Relaxed structures: HfZr4CN4

In HfZr4CN4, one Zr atom in 20 (site 3 of 4) was replaced by Ti, Nb or Pb. All runs used one cell of 50 atoms, in which the atoms and the lattice relaxed.

HfZr4CN4 (I4mm), relaxed in r2SCAN+SOC:
{"group": "I4mm", "cell": {"a": 3.252, "c": 23.003}, "sites": [["C", "2a", 0, 0, 0.1999], ["Hf", "2a", 0, 0, 0.9003], ["N", "2a", 0, 0, 0.4003], ["N", "2a", 0, 0, 0.5991], ["N", "2a", 0, 0, 0.8026], ["N", "2a", 0, 0, 0.9981], ["Zr", "2a", 0, 0, 0.1002], ["Zr", "2a", 0, 0, 0.2994], ["Zr", "2a", 0, 0, 0.5], ["Zr", "2a", 0, 0, 0.7]]}

Ti substituting for Zr (site 3 of 4) in HfZr4CN4 (I4mm), 1 in 20, relaxed in r2SCAN:
{"group": "I4", "cell": {"a": 7.256, "c": 22.939}, "sites": [["C", "2a", 0, 0, 0.1972], ["C", "8c", 0.1, 0.3001, 0.6997], ["Hf", "2a", 0, 0, 0.5002], ["Hf", "8c", 0.099, 0.2979, 0.0005], ["N", "2a", 0, 0, 0.002], ["N", "2a", 0, 0, 0.4016], ["N", "2a", 0, 0, 0.5975], ["N", "2a", 0, 0, 0.8007], ["N", "8c", 0.0989, 0.2947, 0.0977], ["N", "8c", 0.0998, 0.3001, 0.4999], ["N", "8c", 0.0999, 0.2998, 0.3007], ["N", "8c", 0.1, 0.3, 0.9021], ["Ti", "2a", 0, 0, 0.1027], ["Zr", "2a", 0, 0, 0.2987], ["Zr", "2a", 0, 0, 0.6995], ["Zr", "2a", 0, 0, 0.8998], ["Zr", "8c", 0.0997, 0.2992, 0.1991], ["Zr", "8c", 0.1001, 0.3001, 0.7996], ["Zr", "8c", 0.1004, 0.3002, 0.4002], ["Zr", "8c", 0.104, 0.302, 0.6005]]}

Ti substituting for Zr (site 3 of 4) in HfZr4CN4 (I4mm), 1 in 20, relaxed in PBEsol:
{"group": "I4", "cell": {"a": 7.204, "c": 22.773}, "sites": [["C", "2a", 0, 0, 0.197], ["C", "8c", 0.0999, 0.3002, 0.6998], ["Hf", "2a", 0, 0, 0.5002], ["Hf", "8c", 0.0993, 0.2981, 0.0006], ["N", "2a", 0, 0, 0.0022], ["N", "2a", 0, 0, 0.4013], ["N", "2a", 0, 0, 0.5981], ["N", "2a", 0, 0, 0.8007], ["N", "8c", 0.0987, 0.2937, 0.0982], ["N", "8c", 0.0999, 0.3003, 0.4998], ["N", "8c", 0.0999, 0.2998, 0.3004], ["N", "8c", 0.1, 0.2999, 0.9019], ["Ti", "2a", 0, 0, 0.1021], ["Zr", "2a", 0, 0, 0.2991], ["Zr", "2a", 0, 0, 0.6996], ["Zr", "2a", 0, 0, 0.9], ["Zr", "8c", 0.0998, 0.2993, 0.1991], ["Zr", "8c", 0.1001, 0.3001, 0.7999], ["Zr", "8c", 0.1002, 0.3001, 0.4001], ["Zr", "8c", 0.1028, 0.3016, 0.6001]]}

Ti substituting for Zr (site 3 of 4) in HfZr4CN4 (I4mm), 1 in 20, relaxed in HSE06:
{"group": "I4", "cell": {"a": 7.225, "c": 22.839}, "sites": [["C", "2a", 0, 0, 0.1969], ["C", "8c", 0.0999, 0.3001, 0.6998], ["Hf", "2a", 0, 0, 0.5002], ["Hf", "8c", 0.0992, 0.2981, 0.0004], ["N", "2a", 0, 0, 0.0023], ["N", "2a", 0, 0, 0.4012], ["N", "2a", 0, 0, 0.5979], ["N", "2a", 0, 0, 0.8007], ["N", "8c", 0.099, 0.2946, 0.098], ["N", "8c", 0.0998, 0.3001, 0.5], ["N", "8c", 0.0999, 0.2997, 0.3007], ["N", "8c", 0.1, 0.3, 0.9017], ["Ti", "2a", 0, 0, 0.103], ["Zr", "2a", 0, 0, 0.2987], ["Zr", "2a", 0, 0, 0.6995], ["Zr", "2a", 0, 0, 0.8997], ["Zr", "8c", 0.0997, 0.2993, 0.1992], ["Zr", "8c", 0.1, 0.3, 0.7996], ["Zr", "8c", 0.1005, 0.3003, 0.4001], ["Zr", "8c", 0.1043, 0.3023, 0.6006]]}

Nb substituting for Zr (site 3 of 4) in HfZr4CN4 (I4mm), 1 in 20, relaxed in r2SCAN:
{"group": "I4", "cell": {"a": 7.261, "c": 22.978}, "sites": [["C", "2a", 0, 0, 0.1992], ["C", "8c", 0.1001, 0.2999, 0.6998], ["Hf", "2a", 0, 0, 0.5001], ["Hf", "8c", 0.0993, 0.2986, 0], ["N", "2a", 0, 0, 0.0003], ["N", "2a", 0, 0, 0.4012], ["N", "2a", 0, 0, 0.5976], ["N", "2a", 0, 0, 0.8006], ["N", "8c", 0.1, 0.3004, 0.5], ["N", "8c", 0.1001, 0.3003, 0.3008], ["N", "8c", 0.1002, 0.3005, 0.9019], ["N", "8c", 0.1013, 0.3012, 0.0978], ["Nb", "2a", 0, 0, 0.1028], ["Zr", "2a", 0, 0, 0.2982], ["Zr", "2a", 0, 0, 0.6999], ["Zr", "2a", 0, 0, 0.8995], ["Zr", "8c", 0.0994, 0.2993, 0.1992], ["Zr", "8c", 0.1005, 0.3001, 0.7997], ["Zr", "8c", 0.1009, 0.3002, 0.4003], ["Zr", "8c", 0.105, 0.3023, 0.6006]]}

Nb substituting for Zr (site 3 of 4) in HfZr4CN4 (I4mm), 1 in 20, relaxed in PBEsol:
{"group": "I4", "cell": {"a": 7.207, "c": 22.809}, "sites": [["C", "2a", 0, 0, 0.1985], ["C", "8c", 0.1, 0.3001, 0.6999], ["Hf", "2a", 0, 0, 0.5], ["Hf", "8c", 0.0997, 0.299, 0.0001], ["N", "2a", 0, 0, 0.0005], ["N", "2a", 0, 0, 0.4009], ["N", "2a", 0, 0, 0.5982], ["N", "2a", 0, 0, 0.8006], ["N", "8c", 0.1001, 0.3002, 0.9018], ["N", "8c", 0.1001, 0.3002, 0.3005], ["N", "8c", 0.1002, 0.3006, 0.4999], ["N", "8c", 0.1007, 0.2985, 0.0983], ["Nb", "2a", 0, 0, 0.102], ["Zr", "2a", 0, 0, 0.2988], ["Zr", "2a", 0, 0, 0.7], ["Zr", "2a", 0, 0, 0.8998], ["Zr", "8c", 0.0997, 0.2995, 0.1993], ["Zr", "8c", 0.1004, 0.3002, 0.8], ["Zr", "8c", 0.1005, 0.3001, 0.4002], ["Zr", "8c", 0.1024, 0.3016, 0.6002]]}

Nb substituting for Zr (site 3 of 4) in HfZr4CN4 (I4mm), 1 in 20, relaxed in HSE06:
{"group": "I4", "cell": {"a": 7.229, "c": 22.879}, "sites": [["C", "2a", 0, 0, 0.1992], ["C", "8c", 0.1001, 0.2998, 0.6999], ["Hf", "2a", 0, 0, 0.5], ["Hf", "8c", 0.0993, 0.2986, 0.9999], ["N", "2a", 0, 0, 0.0003], ["N", "2a", 0, 0, 0.4007], ["N", "2a", 0, 0, 0.5979], ["N", "2a", 0, 0, 0.8006], ["N", "8c", 0.0998, 0.3003, 0.5001], ["N", "8c", 0.1002, 0.3004, 0.3008], ["N", "8c", 0.1002, 0.3006, 0.9015], ["N", "8c", 0.1018, 0.3031, 0.0981], ["Nb", "2a", 0, 0, 0.1027], ["Zr", "2a", 0, 0, 0.2982], ["Zr", "2a", 0, 0, 0.6999], ["Zr", "2a", 0, 0, 0.8995], ["Zr", "8c", 0.0992, 0.2991, 0.1993], ["Zr", "8c", 0.1005, 0.3001, 0.7997], ["Zr", "8c", 0.1011, 0.3003, 0.4002], ["Zr", "8c", 0.1067, 0.303, 0.6007]]}

Pb substituting for Zr (site 3 of 4) in HfZr4CN4 (I4mm), 1 in 20, relaxed in r2SCAN:
{"group": "I4", "cell": {"a": 7.31, "c": 23.16}, "sites": [["C", "2a", 0, 0, 0.2079], ["C", "8c", 0.1016, 0.3002, 0.7], ["Hf", "2a", 0, 0, 0.4993], ["Hf", "8c", 0.1, 0.3014, 0.9986], ["N", "2a", 0, 0, 0.4026], ["N", "2a", 0, 0, 0.5973], ["N", "2a", 0, 0, 0.7997], ["N", "2a", 0, 0, 0.9925], ["N", "8c", 0.1, 0.2996, 0.9016], ["N", "8c", 0.1001, 0.3002, 0.3012], ["N", "8c", 0.1013, 0.3001, 0.4996], ["N", "8c", 0.1052, 0.3225, 0.0956], ["Pb", "2a", 0, 0, 0.1054], ["Zr", "2a", 0, 0, 0.3024], ["Zr", "2a", 0, 0, 0.7001], ["Zr", "2a", 0, 0, 0.8974], ["Zr", "8c", 0.1001, 0.3024, 0.2019], ["Zr", "8c", 0.1007, 0.3001, 0.7998], ["Zr", "8c", 0.101, 0.3008, 0.3998], ["Zr", "8c", 0.1051, 0.2977, 0.6009]]}

Pb substituting for Zr (site 3 of 4) in HfZr4CN4 (I4mm), 1 in 20, relaxed in PBEsol:
{"group": "I4", "cell": {"a": 7.258, "c": 22.976}, "sites": [["C", "2a", 0, 0, 0.2074], ["C", "8c", 0.1016, 0.3001, 0.7001], ["Hf", "2a", 0, 0, 0.4995], ["Hf", "8c", 0.1001, 0.3014, 0.9986], ["N", "2a", 0, 0, 0.4023], ["N", "2a", 0, 0, 0.5977], ["N", "2a", 0, 0, 0.7995], ["N", "2a", 0, 0, 0.9929], ["N", "8c", 0.1, 0.2995, 0.9013], ["N", "8c", 0.1001, 0.3002, 0.301], ["N", "8c", 0.101, 0.3001, 0.4996], ["N", "8c", 0.1043, 0.3212, 0.0966], ["Pb", "2a", 0, 0, 0.1046], ["Zr", "2a", 0, 0, 0.3026], ["Zr", "2a", 0, 0, 0.7], ["Zr", "2a", 0, 0, 0.8973], ["Zr", "8c", 0.1001, 0.3025, 0.2016], ["Zr", "8c", 0.1004, 0.3002, 0.8], ["Zr", "8c", 0.1006, 0.3008, 0.3999], ["Zr", "8c", 0.1055, 0.2969, 0.6004]]}

Pb substituting for Zr (site 3 of 4) in HfZr4CN4 (I4mm), 1 in 20, relaxed in r2SCAN+SOC:
{"group": "I4", "cell": {"a": 7.309, "c": 23.158}, "sites": [["C", "2a", 0, 0, 0.2081], ["C", "8c", 0.1016, 0.3002, 0.7], ["Hf", "2a", 0, 0, 0.4992], ["Hf", "8c", 0.0996, 0.3009, 0.9986], ["N", "2a", 0, 0, 0.4027], ["N", "2a", 0, 0, 0.5972], ["N", "2a", 0, 0, 0.7996], ["N", "2a", 0, 0, 0.9924], ["N", "8c", 0.1001, 0.2997, 0.9017], ["N", "8c", 0.1001, 0.3002, 0.3012], ["N", "8c", 0.1013, 0.3, 0.4995], ["N", "8c", 0.1055, 0.3231, 0.0953], ["Pb", "2a", 0, 0, 0.1064], ["Zr", "2a", 0, 0, 0.3025], ["Zr", "2a", 0, 0, 0.7], ["Zr", "2a", 0, 0, 0.8973], ["Zr", "8c", 0.1002, 0.3026, 0.2019], ["Zr", "8c", 0.1006, 0.3001, 0.7998], ["Zr", "8c", 0.101, 0.3009, 0.3997], ["Zr", "8c", 0.1055, 0.2978, 0.6008]]}

Pb substituting for Zr (site 3 of 4) in HfZr4CN4 (I4mm), 1 in 20, relaxed in HSE06:
{"group": "I4", "cell": {"a": 7.28, "c": 23.059}, "sites": [["C", "2a", 0, 0, 0.2075], ["C", "8c", 0.1016, 0.3001, 0.7001], ["Hf", "2a", 0, 0, 0.4993], ["Hf", "8c", 0.1001, 0.3013, 0.9985], ["N", "2a", 0, 0, 0.4021], ["N", "2a", 0, 0, 0.5976], ["N", "2a", 0, 0, 0.7997], ["N", "2a", 0, 0, 0.9919], ["N", "8c", 0.1, 0.2997, 0.9012], ["N", "8c", 0.1001, 0.3, 0.3011], ["N", "8c", 0.1011, 0.3003, 0.4997], ["N", "8c", 0.1053, 0.3227, 0.0963], ["Pb", "2a", 0, 0, 0.1052], ["Zr", "2a", 0, 0, 0.3023], ["Zr", "2a", 0, 0, 0.7001], ["Zr", "2a", 0, 0, 0.8971], ["Zr", "8c", 0.1001, 0.3024, 0.2018], ["Zr", "8c", 0.101, 0.3003, 0.7998], ["Zr", "8c", 0.1014, 0.301, 0.3997], ["Zr", "8c", 0.1053, 0.2976, 0.601]]}
